Relaxed structures: KNaTaNbO6

In KNaTaNbO6, one Nb atom in 4 was replaced by Ti or Sn. All runs used one cell of 40 atoms, in which the atoms and the lattice relaxed.

Ti substituting for Nb in KNaTaNbO6 (Pmmm), 1 in 4, relaxed in PBEsol (VASP):
{"group": "Fmmm", "cell": {"a": 11.193, "b": 11.208, "c": 15.835}, "sites": [["K", "16n", 0.2488, 0, 0.1238], ["Na", "16m", 0, 0.2432, 0.1203], ["Nb", "4b", 0, 0, 0.5], ["Nb", "8i", 0, 0, 0.2477], ["O", "8i", 0, 0, 0.1249], ["O", "8i", 0, 0, 0.3751], ["O", "16j", 0.25, 0.25, 0.1252], ["O", "16o", 0.1231, 0.1262, 0], ["O", "16o", 0.1238, 0.1258, 0.5], ["O", "32p", 0.1242, 0.1259, 0.2499], ["Ta", "8e", 0.25, 0.25, 0], ["Ta", "8f", 0.25, 0.25, 0.25], ["Ti", "4a", 0, 0, 0]]}

Sn substituting for Nb in KNaTaNbO6 (Pmmm), 1 in 4, relaxed in PBEsol (VASP):
{"group": "Fmmm", "cell": {"a": 11.242, "b": 11.27, "c": 15.924}, "sites": [["K", "16n", 0.2495, 0, 0.1246], ["Na", "16m", 0, 0.2476, 0.377], ["Nb", "4b", 0, 0, 0.5], ["Nb", "8i", 0, 0, 0.2493], ["O", "8i", 0, 0, 0.1296], ["O", "8i", 0, 0, 0.376], ["O", "16j", 0.25, 0.25, 0.1256], ["O", "16o", 0.1238, 0.1252, 0.5], ["O", "16o", 0.1262, 0.1298, 0], ["O", "32p", 0.1242, 0.126, 0.2526], ["Sn", "4a", 0, 0, 0], ["Ta", "8e", 0.25, 0.25, 0], ["Ta", "8f", 0.25, 0.25, 0.25]]}
